Fe5Co2Pd (R3m)

This crystal was derived from Fe5Co2Ni (R3m; itself made from Fe by substitution) by replacing Ni by Pd.

How was it computed?
Our DFT code relaxed the cell in r2SCAN, with our DFT code's soft PAW datasets, plane waves to 500 eV, Gaussian smearing of 0.1 eV. A copy was also relaxed with the hybrid HSE06 (our DFT code), PBEsol (our DFT code) and the machine-learned potential MACE-MPA-0.

Computing times, on virtual CPUs of a shared AMD EPYC server
Method | k-points | One run
r2SCAN (our DFT code) | 11×11×11 | 4.2 min on 2 CPUs
r2SCAN (VASP) | 11×11×11 | not given
PBEsol (our DFT code) | 11×11×11 | 3.9 min on 1 CPU
HISS (our DFT code) | 9×9×9 | 2.2 min on 16 CPUs
HSE06 (our DFT code) | 9×9×9 | 2 min on 16 CPUs
MACE-MPA-0 | n/a | under 1 s on 1 CPU
One run is the wall time to compute the 8-atom cell from scratch, at fixed geometry with those k-points, plus any analysis of its bands, orbitals and charges, which differs between methods.

r2SCAN tends to overstate a metal's moments. HSE06 tends to make a metal's bands too wide and its moments too large, so a GGA is often nearer to measurement. The density of states is a broadened average over interpolated bands, and can be 20% or more from the value at the Fermi level itself. Bulk Fe5Co2Pd was computed with parallel spins. At its relaxed geometry under PBEsol, the lower of two antiparallel starts ends about 35 meV per magnetic atom higher, and no other order was tried.

What does the calculation predict?
Property | r2SCAN | HSE06 | PBEsol | MACE-MPA-0
Formation energy (eV/atom) | −0.044 | −0.182 | 0.076 | 0.059
Spin moment per atom (μB) | 2.30 | 2.45 | 2.12 | n/a
Volume per atom (Å³) | 12.11 | 12.66 | 11.63 | 12.29
Bulk modulus (GPa) | n/a | n/a | n/a | 179
Density of states at E_F (states/eV per atom) | 0.63 | 0.31 | 0.94 | n/a

It has no band gap in r2SCAN, and the states at the Fermi level are mainly Fe d and Co d. It has none in HISS or HSE06 either.

What is known of its stability?
At 0 K, MACE-MPA-0 finds no imaginary vibration in a supercell of 32 atoms.

Where are the atoms?
The crystal is trigonal (R3m). Its primitive cell in extended XYZ format, in Å:
8
Lattice="-2.04 -3.5334 0 4.0801 0 0 -2.04 1.1778 6.72" pbc="T T T"
Fe 0 0 2.473
Fe 0 0 5.14
Fe 2.04 -1.178 3.268
Fe -2.04 -1.178 5.917
Fe 0 -2.356 1.621
Co 0 0 0.074
Co 2.04 -1.178 0.832
Pd 0 -2.356 4.197